Relaxed structures: Mg2CdZnO4

The amount of Cl in Mg2CdZnO4 was varied, by putting it in place of one O atom (next to 1 Mg and 3 Zn) in cells of 32 and 8 atoms. In each cell the atoms and the lattice relaxed.

Cl substituting for O (next to 1 Mg and 3 Zn) in Mg2CdZnO4 (P3m1), 6.25% Cl, relaxed in PBEsol (VASP):
{"group": "P3m1", "cell": {"a": 6.712, "c": 11.031}, "sites": [["Cd", "1c", "2/3", "1/3", 0.2628], ["Cd", "3d", 0.169, 0.338, 0.2518], ["Cl", "1a", 0, 0, 0.6928], ["Mg", "1a", 0, 0, 0.4706], ["Mg", "1a", 0, 0, 0.9891], ["Mg", "3d", 0.0012, 0.5006, 0.5099], ["Mg", "3d", 0.5025, 0.0051, 0.991], ["O", "1a", 0, 0, 0.1663], ["O", "1c", "2/3", "1/3", 0.4672], ["O", "1c", "2/3", "1/3", 0.9303], ["O", "3d", 0.1683, 0.3367, 0.9363], ["O", "3d", 0.1688, 0.3375, 0.458], ["O", "3d", 0.5003, 0.0005, 0.694], ["O", "3d", 0.5034, 0.0068, 0.1663], ["Zn", "1c", "2/3", "1/3", 0.752], ["Zn", "3d", 0.1916, 0.3831, 0.7632]]}

Cl substituting for O (next to 1 Mg and 3 Zn) in Mg2CdZnO4 (P3m1), 25% Cl, spin-polarized, relaxed in PBEsol (VASP):
8
Lattice="2.9384 0 -1.6965 -2.9384 0 -1.6965 0 12.3267 0" pbc="T T T"
Mg 0.979 0.15 -1.697
O 0.979 2.103 -1.697
Mg 0.979 5.698 -1.697
Cl 0.979 8.216 -1.697
Cd 0 3.017 0
O 0 5.303 0
Zn 0 9.952 0
O 0 11.917 0
